Relaxed structures: Na2AuP

A uniaxial stress strained Na2AuP along [001]. Positive strain is tensile. The atoms and the rest of the lattice relaxed, so that the only stress is the imposed one.

Na2AuP (Cmcm), relaxed in PBE (VASP):
{"group": "Cmcm", "cell": {"a": 8.75, "b": 6.786, "c": 5.965}, "sites": [["Au", "4b", 0, 0.5, 0], ["Na", "8g", 0.1804, 0.1466, 0.75], ["P", "4c", 0, 0.2214, 0.25]]}

Na2AuP (Cmcm), -0.5% uniaxial strain along [001], relaxed in PBE (VASP):
{"group": "Cmcm", "cell": {"a": 8.749, "b": 6.804, "c": 5.935}, "sites": [["Au", "4b", 0, 0.5, 0], ["Na", "8g", 0.1803, 0.1466, 0.75], ["P", "4c", 0, 0.221, 0.25]]}

Na2AuP (Cmcm), +0.5% uniaxial strain along [001], relaxed in PBE (VASP):
{"group": "Cmcm", "cell": {"a": 8.752, "b": 6.769, "c": 5.994}, "sites": [["Au", "4b", 0, 0.5, 0], ["Na", "8g", 0.1806, 0.1467, 0.75], ["P", "4c", 0, 0.2217, 0.25]]}

Na2AuP (Cmcm), +1% uniaxial strain along [001], relaxed in PBE (VASP):
{"group": "Cmcm", "cell": {"a": 8.753, "b": 6.752, "c": 6.024}, "sites": [["Au", "4b", 0, 0.5, 0], ["Na", "8g", 0.1808, 0.1467, 0.75], ["P", "4c", 0, 0.2221, 0.25]]}

Na2AuP (Cmcm), +1% uniaxial strain along [001], other dimensions held, relaxed in PBE (VASP):
{"group": "Cmcm", "cell": {"a": 8.75, "b": 6.787, "c": 6.024}, "sites": [["Au", "4b", 0, 0.5, 0], ["Na", "8g", 0.1807, 0.1461, 0.75], ["P", "4c", 0, 0.223, 0.25]]}
